Relaxed structures: TiSe

Superlattices of TiSe and TiS were built with (010) interfaces. Each has n planes of Se and then n of S, and n was varied. Each stands free: its atoms and lattice relaxed, so the two kinds of layer share one in-plane lattice. The two pure crystals are given unstrained, in the same structure.

Ti2SeS (Pmc21), 1 + 1 superlattice, relaxed in PBEsol (Quantum ESPRESSO):
{"group": "Pmc2_1", "cell": {"a": 3.336, "b": 6.019, "c": 6.283}, "sites": [["S", "2b", 0.5, 0.1677, 0.2258], ["Se", "2a", 0, 0.3275, 0.7821], ["Ti", "2a", 0, 0.0468, 0.491], ["Ti", "2b", 0.5, 0.4467, 0.5011]]}

Ti2SeS (P21/c), 2 + 2 superlattice, relaxed in PBEsol (Quantum ESPRESSO):
{"group": "P2_1/c", "cell": {"a": 6.7, "b": 5.926, "c": 6.326, "beta": 90.06}, "sites": [["S", "4e", 0.3779, 0.0784, 0.7277], ["Se", "4e", 0.1249, 0.5842, 0.7748], ["Ti", "4e", 0.144, 0.2086, 0.993], ["Ti", "4e", 0.3894, 0.7066, 0.5029]]}

TiS (Cmcm), relaxed in PBEsol (Quantum ESPRESSO):
{"group": "Cmcm", "cell": {"a": 3.204, "b": 5.556, "c": 6.408}, "sites": [["S", "4c", 0, 0.1668, 0.25], ["Ti", "4b", 0, 0.5, 0]]}
